Relaxed structures: InTaO4

One point defect at a time was put into InTaO4: O vacancy (next to 2 In and 1 Ta); O vacancy (next to 1 In and 2 Ta); Ta-on-In antisite. The perfect cell has 24 atoms. Its lattice was held, and the atoms relaxed.

A neutral O vacancy (next to 2 In and 1 Ta) in InTaO4 (I41md), 24-atom cell, relaxed in r2SCAN (VASP):
23
Lattice="0 0 6.4416 -6.793 0 0 0 -6.793 0" pbc="T T T"
In 0 -4.008 0.023
O 0 -1.286 0.172
O -4.793 -6.717 1.456
O -1.999 -6.717 1.456
In -3.396 -3.35 1.591
O -5.493 -3.376 1.747
O -1.3 -3.376 1.747
Ta 0 -0.229 1.675
O 0 -5.438 3.097
In -3.396 -6.732 3.187
Ta 0 -3.477 3.187
O 0 -1.33 3.197
O -3.396 -2.015 3.348
O -3.396 -4.669 3.352
O -5.427 -3.387 4.687
O -1.366 -3.387 4.687
Ta -3.396 -3.347 4.755
O -4.703 -6.75 4.961
O -2.09 -6.75 4.961
In 0 -6.625 4.988
O -3.396 -4.703 6.303
O -3.396 -1.988 6.315
Ta -3.396 -6.768 6.353

A neutral O vacancy (next to 2 In and 1 Ta) in InTaO4 (I41md), 24-atom cell, relaxed in PBEsol (VASP):
23
Lattice="0 0 6.4313 -6.785 0 0 0 -6.785 0" pbc="T T T"
In 0 -4.024 0.031
O 0 -1.278 0.167
O -4.791 -6.707 1.445
O -1.994 -6.707 1.445
In -3.392 -3.342 1.591
O -5.485 -3.369 1.743
O -1.299 -3.369 1.743
Ta 0 -0.232 1.683
O 0 -5.437 3.077
In -3.392 -6.72 3.183
Ta 0 -3.472 3.19
O 0 -1.338 3.2
O -3.392 -4.664 3.345
O -3.392 -2.007 3.348
O -5.421 -3.391 4.674
O -1.364 -3.391 4.674
Ta -3.392 -3.344 4.755
O -4.7 -6.734 4.954
O -2.085 -6.734 4.954
In 0 -6.617 4.98
O -3.392 -4.694 6.289
O -3.392 -1.983 6.298
Ta -3.392 -6.755 6.35

A neutral O vacancy (next to 1 In and 2 Ta) in InTaO4 (I41md), 24-atom cell, relaxed in r2SCAN (VASP):
23
Lattice="0 0 6.4416 -6.793 0 0 0 -6.793 0" pbc="T T T"
O 0 -5.5 0.067
In 0 -3.457 0.084
O 0 -1.415 0.13
Ta 0 -0.098 1.346
O -4.775 -6.791 1.515
O -2.018 -6.791 1.515
In -3.396 -3.487 1.667
O -5.497 -3.533 1.873
O -1.296 -3.533 1.873
O 0 -1.306 3.054
In -3.396 -0.046 3.221
Ta 0 -3.174 3.259
O -3.396 -2.123 3.386
O -3.396 -4.76 3.462
In 0 -6.109 4.373
O -5.44 -3.375 4.771
Ta -3.396 -3.409 4.828
O -1.353 -3.375 4.771
O -4.745 -0.047 5.01
O -2.048 -0.047 5.01
Ta -3.396 -0.041 6.332
O -3.396 -4.773 6.351
O -3.396 -2.092 6.401

A neutral O vacancy (next to 1 In and 2 Ta) in InTaO4 (I41md), 24-atom cell, relaxed in PBEsol (VASP):
23
Lattice="0 0 6.4313 -6.785 0 0 0 -6.785 0" pbc="T T T"
O 0 -5.492 0.06
In 0 -3.456 0.088
O 0 -1.419 0.128
Ta 0 -0.098 1.343
O -4.769 -6.778 1.507
O -2.016 -6.778 1.507
In -3.392 -3.488 1.668
O -5.489 -3.546 1.877
O -1.296 -3.546 1.877
O 0 -1.299 3.036
In -3.392 -0.046 3.219
Ta 0 -3.166 3.26
O -3.392 -2.119 3.38
O -3.392 -4.758 3.466
In 0 -6.082 4.353
O -5.434 -3.368 4.759
Ta -3.392 -3.401 4.828
O -1.351 -3.368 4.759
O -4.747 -0.046 5.005
O -2.038 -0.046 5.005
O -3.392 -4.767 6.336
Ta -3.392 -0.04 6.324
O -3.392 -2.091 6.393

A neutral Ta-on-In antisite in InTaO4 (I41md), 24-atom cell, spin-polarized, relaxed in r2SCAN (VASP):
24
Lattice="0 0 6.4416 -6.793 0 0 0 -6.793 0" pbc="T T T"
In 0 -3.396 0.004
O -4.769 0 1.467
O -2.024 0 1.467
In -3.396 -3.396 1.6
Ta 0 0 1.583
O -5.498 -3.396 1.767
O -1.295 -3.396 1.767
Ta 0 -3.396 3.205
In -3.396 0 3.223
O 0 -5.48 3.294
O 0 -1.313 3.294
O -3.396 -4.724 3.352
O -3.396 -2.069 3.352
O -5.426 -3.396 4.713
O -1.367 -3.396 4.713
Ta -3.396 -3.396 4.771
Ta 0 0 4.913
O -4.786 0 4.977
O -2.007 0 4.977
O -3.396 -4.751 6.304
O -3.396 -2.042 6.304
O 0 -5.491 6.409
O 0 -1.302 6.409
Ta -3.396 0 6.418

A neutral Ta-on-In antisite in InTaO4 (I41md), 24-atom cell, spin-polarized, relaxed in PBEsol (VASP):
24
Lattice="0 0 6.4313 -6.785 0 0 0 -6.785 0" pbc="T T T"
O 0 -5.497 0.015
In 0 -3.392 0.006
O 0 -1.288 0.015
O -4.764 0 1.463
O -2.021 0 1.463
In -3.392 -3.392 1.597
Ta 0 0 1.579
O -5.485 -3.392 1.767
O -1.3 -3.392 1.767
O 0 -5.471 3.24
Ta 0 -3.392 3.202
O 0 -1.314 3.24
In -3.392 0 3.222
O -3.392 -4.72 3.349
O -3.392 -2.065 3.349
O -5.422 -3.392 4.703
O -1.363 -3.392 4.703
Ta -3.392 -3.392 4.767
Ta 0 0 4.887
O -4.788 0 4.977
O -1.997 0 4.977
O -3.392 -4.753 6.287
O -3.392 -2.032 6.287
Ta -3.392 0 6.413
